Relaxed structures: Y6FeSb2

In Y6FeSb2, one Sb atom in 6 was replaced by Si or Pb. All runs used one cell of 27 atoms, in which the atoms and the lattice relaxed.

Y6FeSb2 (started in P-62m), spin-polarized, relaxed in r2SCAN (doubtful):
{"group": "P31m", "cell": {"a": 8.25, "c": 4.2}, "sites": [["Fe", "1a", 0, 0, 0.0001], ["Sb", "2b", "1/3", "2/3", 0.4999], ["Y", "3c", 0, 0.2389, 0.5], ["Y", "3c", 0, 0.596, 0]]}

Y6FeSb2 (started in P-62m), spin-polarized, relaxed in HSE06 (doubtful: the cells may be in different spin or electronic states, so their differences needn't come from the stated change):
{"group": "P31m", "cell": {"a": 8.274, "c": 4.208}, "sites": [["Fe", "1a", 0, 0, 0], ["Sb", "2b", "1/3", "2/3", 0.5001], ["Y", "3c", 0, 0.2423, 0.5], ["Y", "3c", 0, 0.5958, 0.9999]]}

Y6FeSb2 (started in P-62m), spin-polarized, relaxed in HSE12s (doubtful: the cells may be in different spin or electronic states, so their differences needn't come from the stated change):
{"group": "P31m", "cell": {"a": 8.287, "c": 4.237}, "sites": [["Fe", "1a", 0, 0, 0.0001], ["Sb", "2b", "1/3", "2/3", 0.4998], ["Y", "3c", 0, 0.4057, 0.0001], ["Y", "3c", 0, 0.7558, 0.5]]}

Si substituting for Sb in Y6FeSb2 (P-62m), 1 in 6, spin-polarized, relaxed in PBEsol:
{"group": "R3", "cell": {"a": 13.943, "c": 12.29}, "sites": [["Fe", "9b", 0.0053, 0.3384, 0], ["Sb", "3a", 0, 0, 0.1631], ["Sb", "3a", 0, 0, 0.8357], ["Sb", "9b", 0.0011, 0.6672, 0.8332], ["Si", "3a", 0, 0, 0.5017], ["Y", "9b", 0.0623, 0.8693, 0.6643], ["Y", "9b", 0.0634, 0.8703, 0.3372], ["Y", "9b", 0.0681, 0.8661, 0.9986], ["Y", "9b", 0.1552, 0.4111, 0.8292], ["Y", "9b", 0.1554, 0.4098, 0.5013], ["Y", "9b", 0.1614, 0.4173, 0.1694]]}

Si substituting for Sb in Y6FeSb2 (P-62m), 1 in 6, spin-polarized, relaxed in r2SCAN (doubtful):
{"group": "R3", "cell": {"a": 14.179, "c": 12.655}, "sites": [["Fe", "9b", 0.0063, 0.3368, 0.9999], ["Sb", "3a", 0, 0, 0.1632], ["Sb", "3a", 0, 0, 0.835], ["Sb", "9b", 0.0001, 0.6656, 0.8333], ["Si", "3a", 0, 0, 0.5018], ["Y", "9b", 0.0595, 0.8688, 0.3379], ["Y", "9b", 0.061, 0.8679, 0.6661], ["Y", "9b", 0.0663, 0.8653, 0.9963], ["Y", "9b", 0.1571, 0.4111, 0.4999], ["Y", "9b", 0.1586, 0.4123, 0.83], ["Y", "9b", 0.164, 0.4194, 0.17]]}

Si substituting for Sb in Y6FeSb2 (P-62m), 1 in 6, spin-polarized, relaxed in HSE06 (doubtful):
{"group": "R3", "cell": {"a": 14.109, "c": 12.975}, "sites": [["Fe", "9b", 0.0165, 0.3387, 0.9998], ["Sb", "3a", 0, 0, 0.1639], ["Sb", "3a", 0, 0, 0.8344], ["Sb", "9b", 0.0008, 0.6675, 0.1666], ["Si", "3a", 0, 0, 0.5022], ["Y", "9b", 0.0561, 0.8658, 0.6637], ["Y", "9b", 0.0574, 0.8694, 0.3388], ["Y", "9b", 0.0634, 0.8621, 0.9981], ["Y", "9b", 0.1592, 0.412, 0.5001], ["Y", "9b", 0.1605, 0.4135, 0.8276], ["Y", "9b", 0.1641, 0.4197, 0.1719]]}

Si substituting for Sb in Y6FeSb2 (P-62m), 1 in 6, spin-polarized, relaxed in HSE12s (doubtful):
{"group": "R3", "cell": {"a": 14.14, "c": 13.089}, "sites": [["Fe", "9b", 0.0004, 0.345, 0.3332], ["Sb", "3a", 0, 0, 0.5006], ["Sb", "3a", 0, 0, 0.8317], ["Sb", "9b", 0.0003, 0.6662, 0.5], ["Si", "3a", 0, 0, 0.1679], ["Y", "9b", 0.0564, 0.8679, 0.0048], ["Y", "9b", 0.0571, 0.8661, 0.3298], ["Y", "9b", 0.0609, 0.8621, 0.6659], ["Y", "9b", 0.1615, 0.4132, 0.1659], ["Y", "9b", 0.1617, 0.4143, 0.497], ["Y", "9b", 0.1655, 0.4204, 0.8367]]}

Pb substituting for Sb in Y6FeSb2 (P-62m), 1 in 6, spin-polarized, relaxed in PBEsol:
{"group": "R3", "cell": {"a": 14.061, "c": 12.326}, "sites": [["Fe", "9b", 0.0009, 0.3337, 0], ["Pb", "3a", 0, 0, 0.1667], ["Sb", "3a", 0, 0, 0.5003], ["Sb", "3a", 0, 0, 0.8331], ["Sb", "9b", 0.0001, 0.6669, 0.1667], ["Y", "9b", 0.066, 0.8667, 0.6665], ["Y", "9b", 0.0666, 0.8655, 0.3353], ["Y", "9b", 0.0666, 0.8655, 0.9982], ["Y", "9b", 0.1556, 0.4111, 0.4997], ["Y", "9b", 0.1562, 0.4116, 0.1672], ["Y", "9b", 0.1573, 0.4121, 0.8331]]}

Pb substituting for Sb in Y6FeSb2 (P-62m), 1 in 6, spin-polarized, relaxed in HSE06 (doubtful):
{"group": "R3", "cell": {"a": 14.218, "c": 13.016}, "sites": [["Fe", "9b", 0.0158, 0.3434, 0], ["Pb", "3a", 0, 0, 0.1641], ["Sb", "3a", 0, 0, 0.5024], ["Sb", "3a", 0, 0, 0.8332], ["Sb", "9b", 0.0007, 0.6658, 0.1667], ["Y", "9b", 0.057, 0.8621, 0.6679], ["Y", "9b", 0.0607, 0.8655, 0.3344], ["Y", "9b", 0.0632, 0.8618, 0.998], ["Y", "9b", 0.1585, 0.4128, 0.5007], ["Y", "9b", 0.1607, 0.4143, 0.171], ["Y", "9b", 0.1617, 0.4144, 0.8281]]}

Pb substituting for Sb in Y6FeSb2 (P-62m), 1 in 6, spin-polarized, relaxed in HSE12s (doubtful):
{"group": "R3", "cell": {"a": 14.236, "c": 13.148}, "sites": [["Fe", "9b", 0.0129, 0.3448, 0.3334], ["Pb", "3a", 0, 0, 0.4979], ["Sb", "3a", 0, 0, 0.1662], ["Sb", "3a", 0, 0, 0.8356], ["Sb", "9b", 0.0002, 0.666, 0.5], ["Y", "9b", 0.0575, 0.8626, 0.0012], ["Y", "9b", 0.0597, 0.8645, 0.6675], ["Y", "9b", 0.0613, 0.8618, 0.3315], ["Y", "9b", 0.1606, 0.4137, 0.8339], ["Y", "9b", 0.1624, 0.4146, 0.5031], ["Y", "9b", 0.1628, 0.4151, 0.1629]]}
